Relaxed structures: VW3Se8

Biaxial strain was applied to VW3Se8 in the (010) plane. Positive strain is tensile. Indices refer to the conventional cell of the ordered crystal (Pmm2). On the hexagonal axes of the simpler crystal in which V and W aren't told apart, (010) is of the type {0001}. The atoms and the rest of the lattice relaxed, so that the only stress is the imposed one.

VW3Se8 (Pmm2), -0.5% biaxial strain in the (010) plane, relaxed in r2SCAN+D3(BJ) (VASP):
{"group": "Pmm2", "cell": {"a": 3.286, "b": 12.924, "c": 5.702}, "sites": [["Se", "2g", 0, 0.126, 0.3261], ["Se", "2g", 0, 0.3708, 0.667], ["Se", "2h", 0.5, 0.1247, 0.8393], ["Se", "2h", 0.5, 0.371, 0.1672], ["V", "1c", 0.5, 0, 0.1751], ["W", "1a", 0, 0, 0.658], ["W", "1b", 0, 0.5, 0.334], ["W", "1d", 0.5, 0.5, 0.8338]]}

VW3Se8 (Pmm2), -0.5% biaxial strain in the (010) plane, relaxed in rev-vdW-DF2 (VASP):
{"group": "Pmm2", "cell": {"a": 3.289, "b": 12.927, "c": 5.707}, "sites": [["Se", "2g", 0, 0.1263, 0.3265], ["Se", "2g", 0, 0.3691, 0.6668], ["Se", "2h", 0.5, 0.1274, 0.8393], ["Se", "2h", 0.5, 0.3692, 0.1671], ["V", "1c", 0.5, 0, 0.1701], ["W", "1a", 0, 0, 0.6632], ["W", "1b", 0, 0.5, 0.3337], ["W", "1d", 0.5, 0.5, 0.8337]]}

VW3Se8 (Pmm2), -1% biaxial strain in the (010) plane, relaxed in r2SCAN+D3(BJ) (VASP):
{"group": "Pmm2", "cell": {"a": 3.27, "b": 12.95, "c": 5.673}, "sites": [["Se", "2g", 0, 0.1263, 0.326], ["Se", "2g", 0, 0.3706, 0.667], ["Se", "2h", 0.5, 0.1249, 0.8395], ["Se", "2h", 0.5, 0.3707, 0.1671], ["V", "1c", 0.5, 0, 0.1755], ["W", "1a", 0, 0, 0.6578], ["W", "1b", 0, 0.5, 0.3339], ["W", "1d", 0.5, 0.5, 0.8337]]}

VW3Se8 (Pmm2), -1% biaxial strain in the (010) plane, relaxed in rev-vdW-DF2 (VASP):
{"group": "Pmm2", "cell": {"a": 3.272, "b": 12.954, "c": 5.678}, "sites": [["Se", "2g", 0, 0.1266, 0.3264], ["Se", "2g", 0, 0.3689, 0.6667], ["Se", "2h", 0.5, 0.1274, 0.8395], ["Se", "2h", 0.5, 0.369, 0.167], ["V", "1c", 0.5, 0, 0.1708], ["W", "1a", 0, 0, 0.6628], ["W", "1b", 0, 0.5, 0.3337], ["W", "1d", 0.5, 0.5, 0.8336]]}

VW3Se8 (Pmm2), -1.5% biaxial strain in the (010) plane, relaxed in r2SCAN+D3(BJ) (VASP):
{"group": "Pmm2", "cell": {"a": 3.253, "b": 12.975, "c": 5.644}, "sites": [["Se", "2g", 0, 0.1264, 0.3259], ["Se", "2g", 0, 0.3703, 0.6669], ["Se", "2h", 0.5, 0.125, 0.8396], ["Se", "2h", 0.5, 0.3705, 0.1671], ["V", "1c", 0.5, 0, 0.1755], ["W", "1a", 0, 0, 0.6579], ["W", "1b", 0, 0.5, 0.3339], ["W", "1d", 0.5, 0.5, 0.8336]]}

VW3Se8 (Pmm2), -1.5% biaxial strain in the (010) plane, relaxed in rev-vdW-DF2 (VASP):
{"group": "Pmm2", "cell": {"a": 3.256, "b": 12.986, "c": 5.65}, "sites": [["Se", "2g", 0, 0.1266, 0.3263], ["Se", "2g", 0, 0.3687, 0.6667], ["Se", "2h", 0.5, 0.1276, 0.8396], ["Se", "2h", 0.5, 0.3688, 0.167], ["V", "1c", 0.5, 0, 0.1704], ["W", "1a", 0, 0, 0.6631], ["W", "1b", 0, 0.5, 0.3337], ["W", "1d", 0.5, 0.5, 0.8336]]}

VW3Se8 (Pmm2), -1.5% biaxial strain in the (010) plane, other dimensions held, relaxed in r2SCAN+D3(BJ) (VASP):
{"group": "Pmm2", "cell": {"a": 3.253, "b": 12.897, "c": 5.644}, "sites": [["Se", "2g", 0, 0.1271, 0.326], ["Se", "2g", 0, 0.3696, 0.6669], ["Se", "2h", 0.5, 0.1257, 0.8397], ["Se", "2h", 0.5, 0.3698, 0.167], ["V", "1c", 0.5, 0, 0.1754], ["W", "1a", 0, 0, 0.6581], ["W", "1b", 0, 0.5, 0.3338], ["W", "1d", 0.5, 0.5, 0.8336]]}

VW3Se8 (Pmm2), -1.5% biaxial strain in the (010) plane, other dimensions held, relaxed in rev-vdW-DF2 (VASP):
{"group": "Pmm2", "cell": {"a": 3.256, "b": 12.899, "c": 5.65}, "sites": [["Se", "2g", 0, 0.1273, 0.3263], ["Se", "2g", 0, 0.3679, 0.6668], ["Se", "2h", 0.5, 0.1285, 0.8395], ["Se", "2h", 0.5, 0.3681, 0.1671], ["V", "1c", 0.5, 0, 0.1698], ["W", "1a", 0, 0, 0.6635], ["W", "1b", 0, 0.5, 0.3338], ["W", "1d", 0.5, 0.5, 0.8337]]}
